Relaxed structures: ZnSiN2

In ZnSiN2, one N atom in 14 (next to 1 Si) was replaced by C, O or S. All runs used one cell of 28 atoms, in which the atoms and the lattice relaxed.

S substituting for N (next to 1 Si) in ZnSiN2 (R3m), 1 in 14, relaxed in PBE (VASP):
{"group": "R3", "cell": {"a": 8.309, "c": 15.817}, "sites": [["N", "3a", 0, 0, 0.4915], ["N", "9b", 0.0433, 0.8047, 0.1585], ["N", "9b", 0.0438, 0.8093, 0.6372], ["N", "9b", 0.1286, 0.4105, 0.4892], ["N", "9b", 0.1421, 0.4333, 0.9697], ["S", "3a", 0, 0, 0.9735], ["Si", "3a", 0, 0, 0.838], ["Si", "9b", 0.0479, 0.8129, 0.5319], ["Si", "9b", 0.1394, 0.431, 0.8643], ["Zn", "3a", 0, 0, 0.3543], ["Zn", "9b", 0.0567, 0.7821, 0.0267], ["Zn", "9b", 0.1397, 0.4307, 0.3534]]}
